KAsSeTe (R3m)

This crystal was derived from KBiSeTe (R3m) by replacing Bi by As.

Method
The geometry is from HSE06 (VASP, 450 eV cutoff) under symmetry constraints. Single-point runs followed with RPA@r2SCAN (VASP). Values from r2SCAN (VASP) and the machine-learned potential PET-MAD-S 1.6 follow a separate relaxation.

Computing times, on virtual CPUs of a shared Intel Xeon server
Method | k-points | One run
HSE06 (VASP) | 4×4×4 | 5.2 min on 2 CPUs
r2SCAN (VASP) | 8×8×8 | 2.3 min on 1 CPU
MN12-SX (VASP) | 5×5×5 | 93 s on 16 CPUs
RPA@r2SCAN (VASP) | n/a | 37 min on 8 CPUs
PET-MAD-S 1.6 | n/a | under 1 s on 1 CPU
One run is the wall time to compute the 4-atom cell from scratch, at fixed geometry with those k-points, plus any analysis of its bands, orbitals and charges, which differs between methods. Semilocal runs correct the energies, forces and stresses of HSE06 (VASP) for a coarse k-mesh, and a single run's time leaves them out. The RPA's time for a cell covers about twenty starts of its program, on the primitive cell and several k-meshes, which count as one run.

A machine-learned potential finds that this structure, once disturbed, distorts and gains at least 20 meV per atom. Spin-orbit coupling is left out of the properties listed below, though the crystal holds Te. The RPA's numerical error is about 5 meV per atom in a crystal with a clear gap and 15 in one without, or at times three times that, so it doesn't resolve smaller differences. The HSE06 k-mesh is coarse, which can put its gap about 0.05 eV off.

Structure
The crystal is trigonal, R3m (No. 160, hexagonal axes), with a = 4.106 Å, c = 23.768 Å. Its sites are K 3a (0, 0, 0.0013); Se 3a (0, 0, 0.7620); Te 3a (0, 0, 0.2223); As 3a (0, 0, 0.4881). K has 3 Se at 3.26 and 3 Te at 3.57 Å.

Properties
Band gap (eV): HSE06 gives 1.33, r2SCAN gives 1.06
Formation energy (eV/atom): HSE06 gives −0.480, r2SCAN gives −0.539, RPA@r2SCAN gives −0.514, PET-MAD-S 1.6 gives −0.557
Volume per atom (Å³): HSE06 gives 28.92, r2SCAN gives 29.22, PET-MAD-S 1.6 gives 29.36
Bulk modulus (GPa): PET-MAD-S 1.6 gives 35
Harmonic-mean electron mass (m_e): r2SCAN gives 0.146

In HSE06 the gap is indirect.

Stability
At 0 K, PET-MAD-S 1.6 finds it unstable, with imaginary vibration in a supercell of 16 atoms (down to 43i cm⁻¹).